Relaxed structures: CuZnO2

A uniaxial stress strained CuZnO2 along [1-100]. Positive strain is tensile. The atoms and the rest of the lattice relaxed, so that the only stress is the imposed one.

CuZnO2 (P3m1), relaxed in vdW-DF-cx (SIESTA):
{"group": "P3m1", "cell": {"a": 3.211, "c": 5.245}, "sites": [["Cu", "1a", 0, 0, 0.9964], ["O", "1a", 0, 0, 0.3804], ["O", "1b", "1/3", "2/3", 0.8826], ["Zn", "1b", "1/3", "2/3", 0.5012]]}

CuZnO2 (P3m1), -2% uniaxial strain along [1-100], relaxed in r2SCAN (VASP):
{"group": "Cm", "cell": {"a": 5.418, "b": 3.228, "c": 5.282, "beta": 90.38}, "sites": [["Cu", "2a", 0.1659, 0.5, 0.9973], ["O", "2a", 0.003, 0, 0.8808], ["O", "2a", 0.1621, 0.5, 0.3803], ["Zn", "2a", 0.0023, 0, 0.5022]]}

CuZnO2 (P3m1), -2% uniaxial strain along [1-100], relaxed in PBEsol (Quantum ESPRESSO) (doubtful):
{"group": "Cm", "cell": {"a": 5.394, "b": 3.214, "c": 5.272, "beta": 90.36}, "sites": [["Cu", "2a", 0.167, 0.5, 0.9981], ["O", "2a", 0.004, 0, 0.881], ["O", "2a", 0.1611, 0.5, 0.3787], ["Zn", "2a", 0.0012, 0, 0.5029]]}

CuZnO2 (P3m1), -2% uniaxial strain along [1-100], relaxed in vdW-DF-cx (SIESTA):
{"group": "Cm", "cell": {"a": 5.45, "b": 3.247, "c": 5.27, "beta": 90.32}, "sites": [["Cu", "2a", 0.1665, 0.5, 0.9981], ["O", "2a", 0.0041, 0, 0.8812], ["O", "2a", 0.1614, 0.5, 0.3794], ["Zn", "2a", 0.0013, 0, 0.502]]}

CuZnO2 (P3m1), -1% uniaxial strain along [1-100], relaxed in r2SCAN (VASP):
{"group": "Cm", "cell": {"a": 5.474, "b": 3.21, "c": 5.27, "beta": 90.2}, "sites": [["Cu", "2a", 0.1661, 0.5, 0.9966], ["O", "2a", 0.0013, 0, 0.8814], ["O", "2a", 0.1646, 0.5, 0.3808], ["Zn", "2a", 0.0014, 0, 0.5018]]}

CuZnO2 (P3m1), -1% uniaxial strain along [1-100], relaxed in PBEsol (Quantum ESPRESSO) (doubtful):
{"group": "Cm", "cell": {"a": 5.449, "b": 3.196, "c": 5.262, "beta": 90.18}, "sites": [["Cu", "2a", 0.1668, 0.5, 0.9975], ["O", "2a", 0.002, 0, 0.8815], ["O", "2a", 0.164, 0.5, 0.3792], ["Zn", "2a", 0.0006, 0, 0.5024]]}

CuZnO2 (P3m1), -1% uniaxial strain along [1-100], relaxed in vdW-DF-cx (SIESTA):
{"group": "Cm", "cell": {"a": 5.506, "b": 3.229, "c": 5.257, "beta": 90.08}, "sites": [["Cu", "2a", 0.1663, 0.5, 0.9972], ["O", "2a", 0.0019, 0, 0.8819], ["O", "2a", 0.1643, 0.5, 0.38], ["Zn", "2a", 0.0008, 0, 0.5015]]}

CuZnO2 (P3m1), +1% uniaxial strain along [1-100], relaxed in r2SCAN (VASP):
{"group": "Cm", "cell": {"a": 5.584, "b": 3.176, "c": 5.243, "beta": 90.14}, "sites": [["Cu", "2a", 0.3338, 0, 0.9951], ["O", "2a", 0.0022, 0, 0.883], ["O", "2a", 0.3306, 0, 0.3822], ["Zn", "2a", 0.0001, 0, 0.5004]]}

CuZnO2 (P3m1), +1% uniaxial strain along [1-100], relaxed in PBEsol (Quantum ESPRESSO) (doubtful):
{"group": "Cm", "cell": {"a": 5.56, "b": 3.16, "c": 5.24, "beta": 90.16}, "sites": [["Cu", "2a", 0.3334, 0, 0.9962], ["O", "2a", 0.0019, 0, 0.8828], ["O", "2a", 0.3308, 0, 0.3803], ["Zn", "2a", 0.0006, 0, 0.5013]]}

CuZnO2 (P3m1), +1% uniaxial strain along [1-100], relaxed in vdW-DF-cx (SIESTA):
{"group": "Cm", "cell": {"a": 5.617, "b": 3.193, "c": 5.231, "beta": 90.13}, "sites": [["Cu", "2a", 0.3328, 0, 0.9956], ["O", "2a", 0.0016, 0, 0.8834], ["O", "2a", 0.3313, 0, 0.3811], ["Zn", "2a", 0.001, 0, 0.5005]]}

CuZnO2 (P3m1), +2% uniaxial strain along [1-100], relaxed in r2SCAN (VASP):
{"group": "Cm", "cell": {"a": 5.64, "b": 3.161, "c": 5.225, "beta": 90.27}, "sites": [["Cu", "2a", 0.3344, 0, 0.9941], ["O", "2a", 0.0045, 0, 0.884], ["O", "2a", 0.3278, 0, 0.383], ["Zn", "2a", 0.4999, 0.5, 0.4995]]}

CuZnO2 (P3m1), +2% uniaxial strain along [1-100], relaxed in PBEsol (Quantum ESPRESSO) (doubtful):
{"group": "Cm", "cell": {"a": 5.615, "b": 3.143, "c": 5.227, "beta": 90.31}, "sites": [["Cu", "2a", 0.3333, 0, 0.9956], ["O", "2a", 0.0036, 0, 0.8835], ["O", "2a", 0.3285, 0, 0.3809], ["Zn", "2a", 0.0012, 0, 0.5007]]}

CuZnO2 (P3m1), +2% uniaxial strain along [1-100], relaxed in LDA (GPAW):
{"group": "Cm", "cell": {"a": 5.534, "b": 3.098, "c": 5.159, "beta": 90.28}, "sites": [["Cu", "2a", 0.3332, 0, 0.9971], ["O", "2a", 0.0036, 0, 0.8802], ["O", "2a", 0.3287, 0, 0.3824], ["Zn", "2a", 0.0013, 0, 0.5009]]}

CuZnO2 (P3m1), +2% uniaxial strain along [1-100], relaxed in vdW-DF-cx (SIESTA):
{"group": "Cm", "cell": {"a": 5.672, "b": 3.179, "c": 5.209, "beta": 90.21}, "sites": [["Cu", "2a", 0.3327, 0, 0.9945], ["O", "2a", 0.0035, 0, 0.8848], ["O", "2a", 0.3292, 0, 0.382], ["Zn", "2a", 0.0013, 0, 0.4993]]}

CuZnO2 (P3m1), +2% uniaxial strain along [1-100], other dimensions held, relaxed in r2SCAN (VASP):
{"group": "Cm", "cell": {"a": 5.64, "b": 3.192, "c": 5.259, "beta": 90.0}, "sites": [["Cu", "2a", 0.3341, 0, 0.006], ["O", "2a", 0.0033, 0, 0.1162], ["O", "2a", 0.3297, 0, 0.6166], ["Zn", "2a", 0.4996, 0.5, 0.5006]]}

CuZnO2 (P3m1), +2% uniaxial strain along [1-100], other dimensions held, relaxed in PBEsol (Quantum ESPRESSO) (doubtful):
{"group": "Cm", "cell": {"a": 5.615, "b": 3.178, "c": 5.251, "beta": 90.0}, "sites": [["Cu", "2a", 0.3331, 0, 0.0048], ["O", "2a", 0.0024, 0, 0.1162], ["O", "2a", 0.3306, 0, 0.6186], ["Zn", "2a", 0.0006, 0, 0.4998]]}

CuZnO2 (P3m1), +2% uniaxial strain along [1-100], other dimensions held, relaxed in vdW-DF-cx (SIESTA):
{"group": "Cm", "cell": {"a": 5.672, "b": 3.211, "c": 5.245, "beta": 90.0}, "sites": [["Cu", "2a", 0.3328, 0, 0.0052], ["O", "2a", 0.0023, 0, 0.1155], ["O", "2a", 0.3308, 0, 0.6178], ["Zn", "2a", 0.0008, 0, 0.5009]]}
